Relaxed structures: MnAu9Cu2

Hydrostatic pressure was applied to MnAu9Cu2. The atoms and the lattice relaxed at each pressure.

MnAu9Cu2 (P4/mmm), spin-polarized, relaxed in PBEsol (GPAW):
{"group": "P4/mmm", "cell": {"a": 4.045, "c": 11.874}, "sites": [["Au", "1c", 0.5, 0.5, 0], ["Au", "2e", 0, 0.5, 0.5], ["Au", "2h", 0.5, 0.5, 0.3348], ["Au", "4i", 0, 0.5, 0.1689], ["Cu", "2g", 0, 0, 0.3363], ["Mn", "1a", 0, 0, 0]]}

MnAu9Cu2 (P4/mmm), at 5 GPa, spin-polarized, relaxed in r2SCAN (VASP):
{"group": "P4/mmm", "cell": {"a": 4.028, "c": 11.807}, "sites": [["Au", "1c", 0.5, 0.5, 0], ["Au", "2e", 0, 0.5, 0.5], ["Au", "2h", 0.5, 0.5, 0.3353], ["Au", "4i", 0, 0.5, 0.1699], ["Cu", "2g", 0, 0, 0.3369], ["Mn", "1a", 0, 0, 0]]}

MnAu9Cu2 (P4/mmm), at 5 GPa, spin-polarized, relaxed in PBEsol (GPAW):
{"group": "P4/mmm", "cell": {"a": 4.009, "c": 11.753}, "sites": [["Au", "1c", 0.5, 0.5, 0], ["Au", "2e", 0, 0.5, 0.5], ["Au", "2h", 0.5, 0.5, 0.3348], ["Au", "4i", 0, 0.5, 0.1689], ["Cu", "2g", 0, 0, 0.3361], ["Mn", "1a", 0, 0, 0]]}

MnAu9Cu2 (P4/mmm), at 10 GPa, spin-polarized, relaxed in r2SCAN (VASP):
{"group": "P4/mmm", "cell": {"a": 3.996, "c": 11.686}, "sites": [["Au", "1c", 0.5, 0.5, 0], ["Au", "2e", 0, 0.5, 0.5], ["Au", "2h", 0.5, 0.5, 0.3353], ["Au", "4i", 0, 0.5, 0.1698], ["Cu", "2g", 0, 0, 0.3366], ["Mn", "1a", 0, 0, 0]]}

MnAu9Cu2 (P4/mmm), at 10 GPa, spin-polarized, relaxed in PBEsol (GPAW):
{"group": "P4/mmm", "cell": {"a": 3.978, "c": 11.65}, "sites": [["Au", "1c", 0.5, 0.5, 0], ["Au", "2e", 0, 0.5, 0.5], ["Au", "2h", 0.5, 0.5, 0.3347], ["Au", "4i", 0, 0.5, 0.1688], ["Cu", "2g", 0, 0, 0.3359], ["Mn", "1a", 0, 0, 0]]}

MnAu9Cu2 (P4/mmm), at 15 GPa, spin-polarized, relaxed in r2SCAN (VASP):
{"group": "P4/mmm", "cell": {"a": 3.967, "c": 11.587}, "sites": [["Au", "1c", 0.5, 0.5, 0], ["Au", "2e", 0, 0.5, 0.5], ["Au", "2h", 0.5, 0.5, 0.3352], ["Au", "4i", 0, 0.5, 0.1697], ["Cu", "2g", 0, 0, 0.3365], ["Mn", "1a", 0, 0, 0]]}

MnAu9Cu2 (P4/mmm), at 15 GPa, spin-polarized, relaxed in PBEsol (GPAW):
{"group": "P4/mmm", "cell": {"a": 3.949, "c": 11.57}, "sites": [["Au", "1c", 0.5, 0.5, 0], ["Au", "2e", 0, 0.5, 0.5], ["Au", "2h", 0.5, 0.5, 0.3346], ["Au", "4i", 0, 0.5, 0.1687], ["Cu", "2g", 0, 0, 0.3358], ["Mn", "1a", 0, 0, 0]]}
